Crystal record: Ba2Mo2NO5 (P4/mmm)

This crystal was derived from Sr2Mo2NO5 (P4/mmm) by replacing Sr by Ba.

r2SCAN: meta-GGA DFT (our DFT code), gave the structure
HSE06: hybrid DFT (our DFT code), relaxed for itself
PBEsol: plane-wave DFT (our DFT code), relaxed for itself

Computing times, on virtual CPUs of a shared AMD EPYC server
Method | k-points | One run
r2SCAN (our DFT code) | 9×9×4 | 61 s on 1 CPU
r2SCAN (VASP) | 9×9×4 | not given
PBEsol (our DFT code) | 9×9×4 | 33 s on 1 CPU
r2SCAN+rVV10 (our DFT code) | 9×9×4 | 37 s on 1 CPU
HSE06 (our DFT code) | 9×9×4 | 58 s on 6 CPUs
PBEsol+DMFT (w2dynamics) | 8×8×4 | not given
One run is the wall time to compute the 10-atom cell from scratch, at fixed geometry with those k-points, plus any analysis of its bands, orbitals and charges, which differs between methods. DMFT's k-points and times are for primitive cells, which can have fewer atoms, and one run covers its bands and all the iterations of its loop.

A machine-learned potential finds that this structure, once disturbed, distorts and gains at least 9 meV per atom. HSE06 tends to make a metal's bands too wide and its moments too large, so a GGA is often nearer to measurement. The density of states is a broadened average over interpolated bands, and can be 20% or more from the value at the Fermi level itself.

The crystal is tetragonal (P4/mmm). Its primitive cell in extended XYZ format, in Å:
10
Lattice="4.0368 0 0 0 4.0368 0 0 0 8.0799" pbc="T T T"
N 2.018 2.018 4.04
O 2.018 2.018 0
O 0 2.018 2.036
O 0 2.018 6.044
O 2.018 0 2.036
O 2.018 0 6.044
Ba 0 0 0
Ba 0 0 4.04
Mo 2.018 2.018 2.12
Mo 2.018 2.018 5.959

Property | Method and value
Formation energy (eV/atom) | r2SCAN gives −2.386, HSE06 gives −2.126, PBEsol gives −2.293
Volume per atom (Å³) | r2SCAN gives 13.17, HSE06 gives 12.94, PBEsol gives 12.89
Bulk modulus (GPa) | PBEsol gives 198
Density of states at E_F (states/eV per atom) | r2SCAN gives 0.26, HSE06 gives 0.20, PBEsol gives 0.25
Shear modulus (GPa) | PBEsol gives 113

It has no band gap in r2SCAN, and the states at the Fermi level are mainly Mo d. It has none in HSE06 either. The machine-learned potential MACE-MPA-0 disagrees on the shear modulus, giving 56 GPa. Dynamical mean-field theory (PBEsol+DMFT in w2dynamics; U = 3.7 eV and J = 0.53 eV on Mo d; a static U of 6 eV on N p and 8 eV on O p) describes the paramagnet at 600 K. Such results depend on U and J, and some true Mott insulators stay metals. The paramagnet is a Fermi liquid. It has a mass enhancement of 1.3 and no large unscreened d moment.

At 0 K, PBEsol finds no imaginary vibration at the zone centre, though the machine-learned potential MACE-MPA-0 finds it unstable, with imaginary vibration in a supercell of 40 atoms (down to 253i cm⁻¹).